Relaxed structures: Ta4W3

Films of Ta4W3 with (010) faces were cut to different thicknesses. Each has the bulk's composition, and bare surfaces. The in-plane lattice was held at the bulk's, and all atoms relaxed.

Ta4W3 (Cm), relaxed in PBEsol:
{"group": "Cm", "cell": {"a": 10.2, "b": 3.206, "c": 7.219, "beta": 98.1}, "sites": [["Ta", "2a", 0, 0, 0.0001], ["Ta", "2a", 0.1404, 0, 0.4317], ["Ta", "2a", 0.2195, 0.5, 0.1451], ["Ta", "2a", 0.2811, 0, 0.8479], ["W", "2a", 0.0665, 0.5, 0.7124], ["W", "2a", 0.3602, 0.5, 0.5687], ["W", "2a", 0.4274, 0, 0.2877]]}

The (010) surface of Ta4W3 (Cm), 4.8 Å film, relaxed in r2SCAN:
21
Lattice="7.2643 -0.0022 0 -1.4495 10.1524 0 0 0 16.2056" pbc="T T F"
Ta 0.695 2.177 6.641
Ta 3.653 3.796 6.648
Ta -0.693 5.085 6.61
Ta 5.154 7.933 6.643
W 2.178 6.336 6.799
W 4.944 0.689 6.877
W 0.823 9.558 6.87
Ta 7.248 0.001 8.103
W 2.831 1.638 8.103
Ta 5.807 2.942 8.103
W 1.396 4.284 8.103
W 4.459 5.83 8.103
Ta 0.027 7.247 8.103
Ta 2.992 8.557 8.103
W 4.944 0.689 9.329
W 0.823 9.558 9.336
W 2.178 6.336 9.406
Ta 0.695 2.177 9.565
Ta 3.653 3.796 9.557
Ta -0.693 5.085 9.595
Ta 5.154 7.933 9.562

The (010) surface of Ta4W3 (Cm), 4.8 Å film, relaxed in PBEsol:
21
Lattice="7.2193 0.0003 0 -1.437 10.0979 0 0 0 16.2056" pbc="T T F"
Ta 0.694 2.183 6.646
Ta 3.636 3.774 6.626
Ta -0.676 5.078 6.598
Ta 5.113 7.873 6.645
W 2.16 6.3 6.728
W 4.912 0.677 6.875
W 0.825 9.505 6.864
Ta 7.205 0.003 8.103
W 2.814 1.642 8.103
Ta 5.773 2.939 8.103
W 1.412 4.296 8.103
W 4.4 5.785 8.103
Ta 0.045 7.199 8.103
Ta 2.964 8.485 8.103
W 4.912 0.677 9.331
W 0.825 9.505 9.342
W 2.16 6.3 9.478
Ta 0.694 2.183 9.56
Ta 3.636 3.774 9.58
Ta -0.676 5.078 9.607
Ta 5.113 7.873 9.56

The (010) surface of Ta4W3 (Cm), 6.4 Å film, relaxed in r2SCAN:
28
Lattice="7.2643 -0.0022 0 -1.4495 10.1524 0 0 0 17.8084" pbc="T T F"
Ta 0.98 2.286 6.535
Ta 3.601 3.551 6.48
W 4.797 0.892 6.646
Ta -0.69 5.044 6.627
W 2.316 6.083 6.576
Ta 5.078 7.836 6.583
W 0.699 9.874 6.581
Ta 0.095 7.294 7.916
Ta 2.859 8.739 7.94
Ta 7.234 0.039 8.009
W 4.372 5.768 8.061
W 2.912 1.466 8.212
Ta 5.814 2.847 8.183
W 1.44 4.353 8.154
W 2.188 6.543 9.597
Ta 5.09 7.923 9.626
W 5.097 0.692 9.747
W 0.716 9.429 9.654
Ta 6.51 5.115 9.8
Ta 0.819 2.217 9.892
Ta 3.583 3.663 9.869
W 3.041 1.007 11.232
Ta 5.803 2.76 11.225
W 1.423 4.798 11.227
W 4.072 5.968 11.162
Ta -1.414 10.12 11.181
Ta 0.255 7.362 11.273
Ta 2.876 8.627 11.328

The (010) surface of Ta4W3 (Cm), 6.4 Å film, relaxed in PBEsol:
28
Lattice="7.2193 0.0003 0 -1.437 10.0979 0 0 0 17.8084" pbc="T T F"
Ta 0.959 2.271 6.544
Ta 3.588 3.534 6.492
Ta -0.692 5.008 6.63
W 2.304 6.037 6.588
Ta 5.051 7.777 6.575
W 0.699 9.83 6.594
W 4.784 0.918 6.656
Ta 0.094 7.252 7.916
Ta 2.847 8.691 7.929
Ta 7.178 0.039 8.006
W 4.349 5.739 8.077
W 2.892 1.471 8.228
Ta 5.784 2.845 8.198
W 1.435 4.323 8.175
W 2.174 6.52 9.581
Ta 5.066 7.894 9.611
W 0.717 9.372 9.633
W 5.067 0.69 9.731
Ta 6.46 5.088 9.802
Ta 0.812 2.203 9.892
Ta 3.566 3.642 9.879
W 3.022 0.988 11.221
Ta 5.77 2.728 11.233
W 1.418 4.781 11.214
W 4.066 5.967 11.153
Ta -1.41 10.057 11.178
Ta 0.241 7.32 11.264
Ta 2.87 8.583 11.317

The (010) surface of Ta4W3 (Cm), 8.0 Å film, relaxed in r2SCAN:
35
Lattice="7.2643 -0.0022 0 -1.4495 10.1524 0 0 0 19.4112" pbc="T T F"
Ta 0.928 2.245 6.53
Ta 3.604 3.6 6.537
W 4.746 0.644 6.643
Ta -0.591 5.113 6.638
Ta 5.056 7.943 6.628
W 0.664 9.759 6.648
W 2.359 6.254 6.678
Ta 7.195 0.038 8.04
Ta 5.826 2.847 7.999
Ta 0.083 7.317 8.031
W 1.498 4.359 8.108
W 4.412 5.798 8.075
Ta 2.843 8.68 8.076
W 2.892 1.465 8.16
W 5.028 0.737 9.706
Ta 0.707 2.207 9.706
Ta 3.68 3.665 9.706
Ta -0.683 5.086 9.706
W 2.247 6.457 9.706
Ta 5.093 7.962 9.706
W 0.674 9.481 9.706
W 2.892 1.465 11.252
W 1.498 4.359 11.303
W 4.412 5.798 11.336
Ta 2.843 8.68 11.336
Ta 7.195 0.038 11.371
Ta 5.826 2.847 11.413
Ta 0.083 7.317 11.38
W 2.359 6.254 12.733
W 4.746 0.644 12.768
Ta -0.591 5.113 12.773
Ta 5.056 7.943 12.783
W 0.664 9.759 12.763
Ta 0.928 2.245 12.881
Ta 3.604 3.6 12.874

The (010) surface of Ta4W3 (Cm), 8.0 Å film, relaxed in PBEsol:
35
Lattice="7.2193 0.0003 0 -1.437 10.0979 0 0 0 19.4112" pbc="T T F"
Ta 0.85 2.21 6.562
Ta 3.546 3.659 6.557
Ta -0.597 5.099 6.624
Ta 5.032 7.862 6.635
W 4.873 0.69 6.75
W 2.312 6.217 6.688
W 0.68 9.664 6.692
Ta 5.782 2.86 8.01
Ta 0.077 7.271 8.041
Ta 7.171 0.013 8.062
W 2.883 1.463 8.145
W 1.47 4.328 8.118
W 4.377 5.765 8.087
Ta 2.831 8.634 8.07
W 5.005 0.736 9.706
Ta 0.717 2.18 9.706
Ta 3.639 3.644 9.706
Ta -0.683 5.057 9.706
W 2.221 6.433 9.706
Ta 5.05 7.906 9.706
W 0.688 9.434 9.706
Ta 7.171 0.013 11.35
W 2.883 1.463 11.267
W 1.47 4.328 11.293
W 4.377 5.765 11.324
Ta 2.831 8.634 11.341
Ta 5.782 2.86 11.401
Ta 0.077 7.271 11.371
W 4.873 0.69 12.662
W 2.312 6.217 12.723
W 0.68 9.664 12.719
Ta 0.85 2.21 12.849
Ta -0.597 5.099 12.788
Ta 5.032 7.862 12.776
Ta 3.546 3.659 12.854
